Relaxed structures: CrGaAl2

In CrGaAl2, one Cr atom in 8 was replaced by Ti or Fe. All runs used one cell of 32 atoms, in which the atoms and the lattice relaxed.

CrGaAl2 (I4/mmm), spin-polarized, relaxed in r2SCAN:
{"group": "I4/mmm", "cell": {"a": 3.791, "c": 8.142}, "sites": [["Al", "4d", 0, 0.5, 0.25], ["Cr", "2a", 0, 0, 0], ["Ga", "2b", 0, 0, 0.5]]}

CrGaAl2 (I4/mmm), spin-polarized, relaxed in HSE06:
{"group": "I4/mmm", "cell": {"a": 3.859, "c": 8.236}, "sites": [["Al", "4d", 0, 0.5, 0.25], ["Cr", "2a", 0, 0, 0], ["Ga", "2b", 0, 0, 0.5]]}

Ti substituting for Cr in CrGaAl2 (I4/mmm), 1 in 8, spin-polarized, relaxed in r2SCAN:
{"group": "I4/mmm", "cell": {"a": 7.576, "c": 16.437}, "sites": [["Al", "16n", 0, 0.2496, 0.3741], ["Al", "16n", 0, 0.2502, 0.126], ["Cr", "2b", 0, 0, 0.5], ["Cr", "4c", 0, 0.5, 0], ["Cr", "8f", 0.25, 0.25, 0.25], ["Ga", "4d", 0, 0.5, 0.25], ["Ga", "4e", 0, 0, 0.2505], ["Ga", "8h", 0.2467, 0.2467, 0.5], ["Ti", "2a", 0, 0, 0]]}

Ti substituting for Cr in CrGaAl2 (I4/mmm), 1 in 8, spin-polarized, relaxed in PBEsol:
{"group": "I4/mmm", "cell": {"a": 7.47, "c": 16.237}, "sites": [["Al", "16n", 0, 0.2494, 0.3743], ["Al", "16n", 0, 0.2511, 0.1265], ["Cr", "2b", 0, 0, 0.5], ["Cr", "4c", 0, 0.5, 0], ["Cr", "8f", 0.25, 0.25, 0.25], ["Ga", "4d", 0, 0.5, 0.25], ["Ga", "4e", 0, 0, 0.2497], ["Ga", "8h", 0.2457, 0.2457, 0.5], ["Ti", "2a", 0, 0, 0]]}

Ti substituting for Cr in CrGaAl2 (I4/mmm), 1 in 8, spin-polarized, relaxed in HSE06:
{"group": "I4/mmm", "cell": {"a": 7.696, "c": 16.64}, "sites": [["Al", "16n", 0, 0.2489, 0.1251], ["Al", "16n", 0, 0.2504, 0.3741], ["Cr", "2b", 0, 0, 0.5], ["Cr", "4c", 0, 0.5, 0], ["Cr", "8f", 0.25, 0.25, 0.25], ["Ga", "4d", 0, 0.5, 0.25], ["Ga", "4e", 0, 0, 0.2516], ["Ga", "8h", 0.2481, 0.2481, 0.5], ["Ti", "2a", 0, 0, 0]]}

Fe substituting for Cr in CrGaAl2 (I4/mmm), 1 in 8, spin-polarized, relaxed in r2SCAN:
{"group": "I4/mmm", "cell": {"a": 7.584, "c": 16.148}, "sites": [["Al", "16n", 0, 0.2502, 0.3751], ["Al", "16n", 0, 0.2505, 0.1244], ["Cr", "2b", 0, 0, 0.5], ["Cr", "4c", 0, 0.5, 0], ["Cr", "8f", 0.25, 0.25, 0.25], ["Fe", "2a", 0, 0, 0], ["Ga", "4d", 0, 0.5, 0.25], ["Ga", "4e", 0, 0, 0.25], ["Ga", "8h", 0.2493, 0.2493, 0.5]]}

Fe substituting for Cr in CrGaAl2 (I4/mmm), 1 in 8, spin-polarized, relaxed in PBEsol:
{"group": "I4/mmm", "cell": {"a": 7.48, "c": 16.01}, "sites": [["Al", "16n", 0, 0.25, 0.3752], ["Al", "16n", 0, 0.2505, 0.1247], ["Cr", "2b", 0, 0, 0.5], ["Cr", "4c", 0, 0.5, 0], ["Cr", "8f", 0.25, 0.25, 0.25], ["Fe", "2a", 0, 0, 0], ["Ga", "4d", 0, 0.5, 0.25], ["Ga", "4e", 0, 0, 0.2499], ["Ga", "8h", 0.2498, 0.2498, 0]]}

Fe substituting for Cr in CrGaAl2 (I4/mmm), 1 in 8, spin-polarized, relaxed in HSE06:
{"group": "I4/mmm", "cell": {"a": 7.715, "c": 16.329}, "sites": [["Al", "16n", 0, 0.2501, 0.1235], ["Al", "16n", 0, 0.2504, 0.375], ["Cr", "2b", 0, 0, 0.5], ["Cr", "4c", 0, 0.5, 0], ["Cr", "8f", 0.25, 0.25, 0.25], ["Fe", "2a", 0, 0, 0], ["Ga", "4d", 0, 0.5, 0.25], ["Ga", "4e", 0, 0, 0.2499], ["Ga", "8h", 0.2484, 0.2484, 0.5]]}
